Relaxed structures: LiInTi2O6

In LiInTi2O6, one In atom in 4 was replaced by Al or Sn. All runs used one cell of 40 atoms, in which the atoms and the lattice relaxed.

Al substituting for In in LiInTi2O6 (R3), 1 in 4, relaxed in PBEsol (VASP):
{"group": "R3", "cell": {"a": 10.149, "c": 14.065}, "sites": [["Al", "3a", 0, 0, 0.647], ["In", "9b", 0.0026, 0.5009, 0.6451], ["Li", "3a", 0, 0, 0.3652], ["Li", "9b", 0.0068, 0.504, 0.3628], ["O", "9b", 0.0052, 0.1669, 0.5809], ["O", "9b", 0.0093, 0.655, 0.2412], ["O", "9b", 0.0172, 0.1638, 0.2462], ["O", "9b", 0.0185, 0.8448, 0.0892], ["O", "9b", 0.0222, 0.3467, 0.0925], ["O", "9b", 0.1527, 0.6744, 0.0873], ["O", "9b", 0.1553, 0.1349, 0.7451], ["O", "9b", 0.1748, 0.0229, 0.9073], ["Ti", "3a", 0, 0, 0.1461], ["Ti", "3a", 0, 0, 0.8478], ["Ti", "9b", 0.1646, 0.8285, 0.4771], ["Ti", "9b", 0.1684, 0.3414, 0.1898]]}

Sn substituting for In in LiInTi2O6 (R3), 1 in 4, spin-polarized, relaxed in PBEsol (VASP):
{"group": "R3", "cell": {"a": 10.22, "c": 14.296}, "sites": [["In", "9b", 0.1663, 0.832, 0.9769], ["Li", "3a", 0, 0, 0.3671], ["Li", "9b", 0.1674, 0.3356, 0.6997], ["O", "9b", 0.0067, 0.1851, 0.5758], ["O", "9b", 0.0072, 0.6886, 0.5762], ["O", "9b", 0.0134, 0.1591, 0.242], ["O", "9b", 0.0215, 0.8475, 0.0881], ["O", "9b", 0.0221, 0.3478, 0.0877], ["O", "9b", 0.1522, 0.6738, 0.088], ["O", "9b", 0.1573, 0.1433, 0.7546], ["O", "9b", 0.1744, 0.0207, 0.9098], ["Sn", "3a", 0, 0, 0.6457], ["Ti", "3a", 0, 0, 0.146], ["Ti", "3a", 0, 0, 0.8542], ["Ti", "9b", 0.0008, 0.5001, 0.1461], ["Ti", "9b", 0.0015, 0.5008, 0.8507]]}
